Relaxed structures: HfTiS2Se2

The amount of In in a sheet of HfTiS2Se2 was varied, by putting it in place of one Hf atom in cells of 36 and 24 atoms. In each cell the atoms and the in-plane lattice relaxed.

A sheet of HfTiS2Se2, relaxed in PBE (VASP):
6
Lattice="6.2291 0 0 0 3.6011 0 0 0 16.0516" pbc="T T F"
Se 2.118 0 6.535
Se 5.137 1.801 6.513
Ti 3.128 1.801 8.122
Hf 0.005 0 8.175
S 4.078 0 9.478
S 1.106 1.801 9.541

In substituting for Hf in a sheet of HfTiS2Se2, 16.7% In, relaxed in PBE (VASP):
36
Lattice="6.251 10.7786 0 -12.502 0 0 0 0 16.0516" pbc="T T F"
Se -1.216 1.944 6.429
Se 5.035 8.835 6.429
Se -10.146 0 6.46
Se -7.312 1.807 6.52
Se -4.131 3.619 6.547
Se -7.359 5.382 6.525
Se -1.108 5.396 6.525
Se 2.12 7.16 6.547
Se -1.061 8.972 6.52
Se -4.124 0 6.554
Se -10.368 3.578 6.55
Se -4.117 7.201 6.55
In -12.462 0 7.815
Hf -6.262 0 8.186
Ti -9.386 1.803 8.185
Ti -3.133 1.765 8.189
Hf -6.254 3.605 8.185
Hf 0.005 3.552 8.191
Ti -3.129 5.381 8.152
Ti 3.122 5.397 8.152
Hf -6.246 7.227 8.191
Hf -0.003 7.174 8.185
Ti -3.135 8.976 8.185
Ti 3.118 9.013 8.189
S -8.394 0 9.512
S -2.17 0 9.453
S -11.365 1.787 9.521
S -8.395 3.606 9.5
S -2.151 3.588 9.499
S -5.14 5.4 9.546
S 1.111 5.379 9.546
S -2.144 7.173 9.5
S 4.1 7.191 9.499
S -5.114 8.992 9.521
S -5.156 1.802 9.559
S 1.095 8.976 9.559

In substituting for Hf in a sheet of HfTiS2Se2, 25% In, relaxed in PBE (VASP):
24
Lattice="-6.2598 7.1774 0 -6.2598 -7.1774 0 0 0 16.0516" pbc="T T F"
Se -7.489 -5.239 6.432
Se -7.489 5.239 6.432
Se -7.317 -1.788 6.53
Se -10.138 0 6.462
Se -7.317 1.788 6.53
Se -4.138 -3.626 6.555
Se -4.147 0 6.557
Se -4.138 3.626 6.555
In -12.47 0 7.807
Hf -6.251 -3.613 8.198
Ti -9.418 -1.808 8.204
Ti -3.126 -1.766 8.191
Hf -6.272 0 8.217
Ti -9.418 1.808 8.204
Ti -3.126 1.766 8.191
Hf -6.251 3.613 8.198
S -5.125 -5.401 9.529
S -8.403 -3.611 9.508
S -8.415 0 9.524
S -2.184 0 9.458
S -8.403 3.611 9.508
S -5.125 5.401 9.529
S -5.166 -1.806 9.565
S -5.166 1.806 9.565
